Relaxed structures: AlBiO3

In AlBiO3, every Bi atom was replaced by Sc, V or La. Each began in the structure of AlBiO3, and the atoms and the lattice relaxed within its symmetry.

AlBiO3 (Pm-3m), unstable to distortion according to a learned potential, relaxed in LDA (VASP):
{"group": "Pm-3m", "cell": {"a": 3.725}, "sites": [["Al", "1b", 0.5, 0.5, 0.5], ["Bi", "1a", 0, 0, 0], ["O", "3c", 0, 0.5, 0.5]]}

AlBiO3 (Pm-3m), unstable to distortion according to a learned potential, relaxed in r2SCAN+rVV10 (VASP):
{"group": "Pm-3m", "cell": {"a": 3.748}, "sites": [["Al", "1b", 0.5, 0.5, 0.5], ["Bi", "1a", 0, 0, 0], ["O", "3c", 0, 0.5, 0.5]]}

AlBiO3 (Pm-3m), unstable to distortion according to a learned potential, relaxed in vdW-DF (SIESTA):
{"group": "Pm-3m", "cell": {"a": 3.839}, "sites": [["Al", "1b", 0.5, 0.5, 0.5], ["Bi", "1a", 0, 0, 0], ["O", "3c", 0, 0.5, 0.5]]}

AlScO3 (Pm-3m), unstable to distortion according to a learned potential, relaxed in r2SCAN+rVV10 (VASP):
{"group": "Pm-3m", "cell": {"a": 3.603}, "sites": [["Al", "1b", 0.5, 0.5, 0.5], ["O", "3c", 0, 0.5, 0.5], ["Sc", "1a", 0, 0, 0]]}

AlScO3 (Pm-3m), unstable to distortion according to a learned potential, relaxed in vdW-DF (SIESTA):
{"group": "Pm-3m", "cell": {"a": 3.678}, "sites": [["Al", "1b", 0.5, 0.5, 0.5], ["O", "3c", 0, 0.5, 0.5], ["Sc", "1a", 0, 0, 0]]}

AlVO3 (Pm-3m), spin-polarized, unstable to distortion according to a learned potential, relaxed in PBEsol (our DFT code):
{"group": "Pm-3m", "cell": {"a": 3.587}, "sites": [["Al", "1b", 0.5, 0.5, 0.5], ["O", "3c", 0, 0.5, 0.5], ["V", "1a", 0, 0, 0]]}

AlVO3 (Pm-3m), spin-polarized, unstable to distortion according to a learned potential, relaxed in LDA (VASP):
{"group": "Pm-3m", "cell": {"a": 3.554}, "sites": [["Al", "1b", 0.5, 0.5, 0.5], ["O", "3c", 0, 0.5, 0.5], ["V", "1a", 0, 0, 0]]}

AlVO3 (Pm-3m), spin-polarized, unstable to distortion according to a learned potential, relaxed in r2SCAN+rVV10 (VASP):
{"group": "Pm-3m", "cell": {"a": 3.586}, "sites": [["Al", "1b", 0.5, 0.5, 0.5], ["O", "3c", 0, 0.5, 0.5], ["V", "1a", 0, 0, 0]]}

AlVO3 (Pm-3m), spin-polarized, unstable to distortion according to a learned potential, relaxed in vdW-DF (SIESTA):
{"group": "Pm-3m", "cell": {"a": 3.662}, "sites": [["Al", "1b", 0.5, 0.5, 0.5], ["O", "3c", 0, 0.5, 0.5], ["V", "1a", 0, 0, 0]]}

AlLaO3 (Pm-3m), unstable to distortion according to a learned potential, relaxed in r2SCAN+rVV10 (VASP):
{"group": "Pm-3m", "cell": {"a": 3.776}, "sites": [["Al", "1b", 0.5, 0.5, 0.5], ["La", "1a", 0, 0, 0], ["O", "3c", 0, 0.5, 0.5]]}

AlLaO3 (Pm-3m), unstable to distortion according to a learned potential, relaxed in vdW-DF (SIESTA):
{"group": "Pm-3m", "cell": {"a": 3.851}, "sites": [["Al", "1b", 0.5, 0.5, 0.5], ["La", "1a", 0, 0, 0], ["O", "3c", 0, 0.5, 0.5]]}
